Relaxed structures: SnSi15

One point defect at a time was put into SnSi15: Sn-on-Si antisite (site 4 of 15); Si vacancy (site 11 of 15). The perfect cell has 48 atoms. Its lattice was held, and the atoms relaxed.

SnSi15 (Cm), relaxed in r2SCAN (VASP):
{"group": "Cm", "cell": {"a": 6.742, "b": 3.893, "c": 25.593, "beta": 95.04}, "sites": [["Si", "2a", 0.029, 0.5, 0.5878], ["Si", "2a", 0.0327, 0, 0.0974], ["Si", "2a", 0.0599, 0.5, 0.6803], ["Si", "2a", 0.0635, 0, 0.1899], ["Si", "2a", 0.1549, 0, 0.4652], ["Si", "2a", 0.1584, 0.5, 0.9748], ["Si", "2a", 0.1857, 0, 0.5576], ["Si", "2a", 0.1893, 0.5, 0.0673], ["Si", "2a", 0.2809, 0.5, 0.3426], ["Si", "2a", 0.2844, 0, 0.8532], ["Si", "2a", 0.3116, 0.5, 0.435], ["Si", "2a", 0.3151, 0, 0.9448], ["Si", "2a", 0.4032, 0.5, 0.7101], ["Si", "2a", 0.4068, 0, 0.22], ["Si", "2a", 0.4375, 0, 0.3125], ["Sn", "2a", 0.4372, 0.5, 0.8116]]}

SnSi15 (Cm), relaxed in PBEsol (VASP):
{"group": "Cm", "cell": {"a": 6.73, "b": 3.885, "c": 25.576, "beta": 95.03}, "sites": [["Si", "2a", 0.0292, 0.5, 0.587], ["Si", "2a", 0.0324, 0, 0.098], ["Si", "2a", 0.0601, 0.5, 0.6795], ["Si", "2a", 0.0634, 0, 0.1904], ["Si", "2a", 0.1551, 0, 0.4648], ["Si", "2a", 0.1583, 0.5, 0.9755], ["Si", "2a", 0.186, 0, 0.5572], ["Si", "2a", 0.1891, 0.5, 0.068], ["Si", "2a", 0.2809, 0.5, 0.3425], ["Si", "2a", 0.2845, 0, 0.8538], ["Si", "2a", 0.3119, 0.5, 0.4349], ["Si", "2a", 0.3149, 0, 0.9455], ["Si", "2a", 0.4033, 0.5, 0.7093], ["Si", "2a", 0.4066, 0, 0.2203], ["Si", "2a", 0.4376, 0, 0.3127], ["Sn", "2a", 0.4368, 0.5, 0.8107]]}

A neutral Sn-on-Si antisite (site 4 of 15) in SnSi15 (Cm), 48-atom cell, relaxed in r2SCAN (VASP):
48
Lattice="-5.8392 -3.3712 0 -5.8392 3.3712 0 1.9464 -1.1237 -25.4946" pbc="T T T"
Si -7.768 0.01 -23.833
Si -3.893 -0.02 -23.833
Si -0.018 0.01 -23.833
Si -3.893 2.248 -23.188
Si -5.839 -1.124 -23.023
Si -1.946 -1.124 -23.023
Si -5.839 -1.124 -20.652
Si -1.946 -1.124 -20.652
Sn -3.893 2.247 -20.65
Si -3.893 -2.093 -19.816
Si -5.973 1.046 -19.816
Si -1.812 1.046 -19.816
Si -3.893 -2.225 -17.475
Si -5.859 1.112 -17.475
Si -1.926 1.112 -17.475
Si -7.796 -0.006 -16.715
Si -3.893 0.012 -16.715
Si 0.01 -0.006 -16.716
Si -7.794 -0.005 -14.367
Si -3.893 0.009 -14.367
Si 0.008 -0.005 -14.368
Si -5.839 -1.124 -13.616
Si -1.946 -1.124 -13.616
Si -3.893 2.248 -13.593
Si -5.839 -1.124 -11.265
Si -1.946 -1.124 -11.265
Si -3.893 2.248 -11.25
Si -3.892 -2.245 -10.501
Si -5.841 1.122 -10.501
Si -1.945 1.123 -10.501
Si -3.891 -2.245 -8.152
Si -5.841 1.121 -8.152
Si -1.947 1.124 -8.152
Si -7.786 0 -7.396
Si -3.893 0.001 -7.396
Si 0.001 0 -7.408
Sn -7.786 0 -4.815
Sn -3.893 0.001 -4.815
Sn 0 0 -4.835
Si -5.839 -1.131 -3.771
Si -1.94 -1.12 -3.771
Si -3.899 2.251 -3.77
Si -5.839 -1.133 -1.444
Si -1.938 -1.119 -1.444
Si -3.901 2.252 -1.444
Si -3.879 -2.239 -0.688
Si -5.839 1.107 -0.688
Si -1.961 1.132 -0.688

A neutral Sn-on-Si antisite (site 4 of 15) in SnSi15 (Cm), 48-atom cell, relaxed in PBEsol (VASP):
48
Lattice="-5.8281 -3.3649 0 -5.8281 3.3649 0 1.9427 -1.1216 -25.4778" pbc="T T T"
Si -7.753 0.012 -23.803
Si -3.887 -0.021 -23.803
Si -0.02 0.011 -23.804
Si -3.886 2.244 -23.161
Si -5.829 -1.121 -22.996
Si -1.944 -1.121 -22.996
Si -5.829 -1.121 -20.629
Si -1.943 -1.121 -20.629
Sn -3.886 2.244 -20.622
Si -3.886 -2.086 -19.792
Si -5.964 1.044 -19.792
Si -1.808 1.044 -19.791
Si -3.885 -2.22 -17.452
Si -5.848 1.11 -17.452
Si -1.923 1.11 -17.452
Si -7.782 -0.006 -16.7
Si -3.886 0.013 -16.7
Si 0.011 -0.006 -16.701
Si -7.779 -0.006 -14.353
Si -3.885 0.01 -14.353
Si 0.01 -0.006 -14.355
Si -5.828 -1.122 -13.615
Si -1.942 -1.122 -13.615
Si -3.886 2.243 -13.588
Si -5.827 -1.123 -11.267
Si -1.941 -1.122 -11.267
Si -3.885 2.243 -11.247
Si -3.883 -2.24 -10.513
Si -5.83 1.118 -10.513
Si -1.941 1.12 -10.513
Si -3.882 -2.241 -8.166
Si -5.829 1.117 -8.166
Si -1.942 1.121 -8.166
Si -7.771 -0.001 -7.414
Si -3.884 0.001 -7.414
Si 0.002 -0.001 -7.43
Sn 0.001 0 -4.862
Sn -7.772 -0.001 -4.839
Sn -3.885 0.001 -4.839
Si -5.828 -1.131 -3.76
Si -1.935 -1.117 -3.76
Si -3.893 2.248 -3.757
Si -5.829 -1.132 -1.432
Si -1.934 -1.116 -1.432
Si -3.896 2.249 -1.43
Si -3.871 -2.234 -0.674
Si -5.829 1.105 -0.674
Si -1.959 1.131 -0.674

A neutral Si vacancy (site 11 of 15) in SnSi15 (Cm), 48-atom cell, spin-polarized, relaxed in r2SCAN (VASP):
47
Lattice="-5.8392 -3.3712 0 -5.8392 3.3712 0 1.9464 -1.1237 -25.4946" pbc="T T T"
Si -5.819 -3.362 -23.795
Si -7.783 -0.022 -23.795
Si -3.907 0.008 -23.796
Si -5.836 -1.125 -23
Si -1.943 -1.125 -23.047
Si -3.89 2.246 -23
Si -1.945 -1.125 -20.66
Si -5.838 -1.124 -20.631
Si -3.891 2.246 -20.631
Si -3.888 -2.246 -19.858
Si -5.841 1.125 -19.858
Si -1.945 1.119 -19.858
Si -3.891 -2.246 -17.484
Si -5.842 1.125 -17.484
Si -1.946 1.121 -17.484
Si -5.838 -3.37 -16.701
Si -7.786 -0.001 -16.701
Si -3.894 0.001 -16.702
Si -5.84 -3.37 -14.326
Si -7.787 0 -14.326
Si -3.895 0.002 -14.329
Si -5.84 -1.122 -13.544
Si -1.949 -1.122 -13.546
Si -3.894 2.248 -13.544
Si -9.735 -1.12 -11.168
Si -5.844 -1.123 -11.168
Si -1.949 -1.122 -11.17
Si -3.896 -2.241 -10.388
Si -5.839 1.124 -10.39
Si -1.953 1.124 -10.388
Si -3.899 -2.353 -8.016
Si -7.697 -2.19 -8.016
Si -5.941 1.182 -8.021
Si -7.791 0.004 -7.245
Si -0.006 0.003 -7.245
Sn -3.902 0.005 -6.939
Sn -7.783 0.004 -4.617
Sn -0.002 -0.005 -4.617
Si -5.245 -0.79 -3.809
Si -2.533 -0.785 -3.795
Si -3.885 1.566 -3.809
Si -5.786 -1.099 -1.472
Si -1.988 -1.1 -1.465
Si -3.888 2.189 -1.472
Si -3.889 -2.274 -0.677
Si -7.761 -2.238 -0.677
Si -5.853 1.132 -0.678

A neutral Si vacancy (site 11 of 15) in SnSi15 (Cm), 48-atom cell, spin-polarized, relaxed in PBEsol (VASP) (doubtful):
47
Lattice="-5.8281 -3.3649 0 -5.8281 3.3649 0 1.9427 -1.1216 -25.4778" pbc="T T T"
Si -5.809 -3.355 -23.8
Si -7.77 -0.022 -23.8
Si -3.902 0.01 -23.798
Si -5.827 -1.122 -22.999
Si -1.941 -1.123 -23.049
Si -3.884 2.243 -22.999
Si -1.942 -1.122 -20.662
Si -5.828 -1.122 -20.629
Si -3.885 2.243 -20.629
Si -3.881 -2.241 -19.854
Si -5.832 1.124 -19.853
Si -1.942 1.117 -19.854
Si -3.884 -2.241 -17.478
Si -5.832 1.124 -17.478
Si -1.944 1.119 -17.478
Si -5.828 -3.364 -16.691
Si -7.772 -0.001 -16.691
Si -3.887 0.001 -16.692
Si -5.829 -3.363 -14.316
Si -7.773 0 -14.316
Si -3.888 0.002 -14.316
Si -5.83 -1.121 -13.527
Si -1.945 -1.12 -13.53
Si -3.887 2.244 -13.527
Si -9.716 -1.116 -11.15
Si -5.834 -1.122 -11.15
Si -1.942 -1.122 -11.153
Si -3.888 -2.233 -10.361
Si -5.824 1.119 -10.362
Si -1.953 1.119 -10.361
Si -3.887 -2.302 -7.992
Si -7.721 -2.212 -7.992
Si -5.882 1.153 -7.993
Si -7.773 0.001 -7.23
Si -0.002 0.001 -7.23
Sn -3.889 0.002 -6.736
Sn -5.824 -3.366 -4.6
Sn -7.768 -0.003 -4.6
Si -5.212 -0.768 -3.832
Si -2.547 -0.773 -3.827
Si -3.884 1.533 -3.832
Si -5.783 -1.098 -1.499
Si -1.982 -1.099 -1.495
Si -3.883 2.192 -1.499
Si -3.883 -2.265 -0.7
Si -7.751 -2.234 -0.7
Si -5.842 1.13 -0.698
